Ga4Bi2AsSb (P3m1)

Ga4Bi2AsSb was modelled from Al4P2AsSb (P3m1; itself made from AlP by substitution) by replacing Al by Ga, then replacing P by Bi.

How was it computed?
Our DFT code relaxed the cell in r2SCAN, with our DFT code's soft PAW datasets, plane waves to 500 eV, Gaussian smearing of 0.1 eV. A copy was also relaxed with PBEsol (our DFT code) and the machine-learned potential MACE-MPA-0.

Computing times, on virtual CPUs of a shared Intel Xeon server
Method | k-points | One run
r2SCAN (our DFT code) | 7×7×2 | 2.4 min on 1 CPU
r2SCAN (VASP) | 7×7×2 | not given
PBEsol (our DFT code) | 7×7×2 | 1.7 min on 1 CPU
TASK (VASP) | 7×7×2 | not given
r2SCAN+SOC (our DFT code) | 7×7×2 | 8.1 min on 8 CPUs
HSE12 (VASP) | 4×4×1 | not given
HSE06 (our DFT code) | 7×7×2 | 3.9 min on 4 CPUs
MACE-MPA-0 | n/a | under 1 s on 1 CPU
One run is the wall time to compute the 8-atom cell from scratch, at fixed geometry with those k-points, plus any analysis of its bands, orbitals and charges, which differs between methods.

What does the calculation predict?
Formation energy (eV/atom): r2SCAN gives −0.120, PBEsol gives −0.024, MACE-MPA-0 gives −0.087
Volume per atom (Å³): r2SCAN gives 28.85, PBEsol gives 28.55, MACE-MPA-0 gives 29.85
Bulk modulus (GPa): PBEsol gives 48, MACE-MPA-0 gives 45
Shear modulus (GPa): PBEsol gives 25, MACE-MPA-0 gives 19
Debye temperature from elasticity (K): PBEsol gives 213, MACE-MPA-0 gives 189

It has no band gap in r2SCAN. It has none in HSE06 either.

What is known of its stability?
At 0 K, r2SCAN finds no imaginary vibration at the zone centre.

Where are the atoms?
data_Ga4Bi2AsSb
_symmetry_space_group_name_H-M 'P3m1'
_symmetry_Int_Tables_number 156
_cell_length_a 4.322
_cell_length_b 4.322
_cell_length_c 14.267
_cell_angle_alpha 90
_cell_angle_beta 90
_cell_angle_gamma 120
loop_
_atom_site_label
_atom_site_fract_x
_atom_site_fract_y
_atom_site_fract_z
Ga1 0.3333 0.6667 0.0105
Ga2 0.6667 0.3333 0.2603
Ga3 0.3333 0.6667 0.4838
Ga4 0.6667 0.3333 0.7475
Bi1 0.3333 0.6667 0.6774
Bi2 0.6667 0.3333 0.9394
As1 0.6667 0.3333 0.4344
Sb1 0.3333 0.6667 0.1966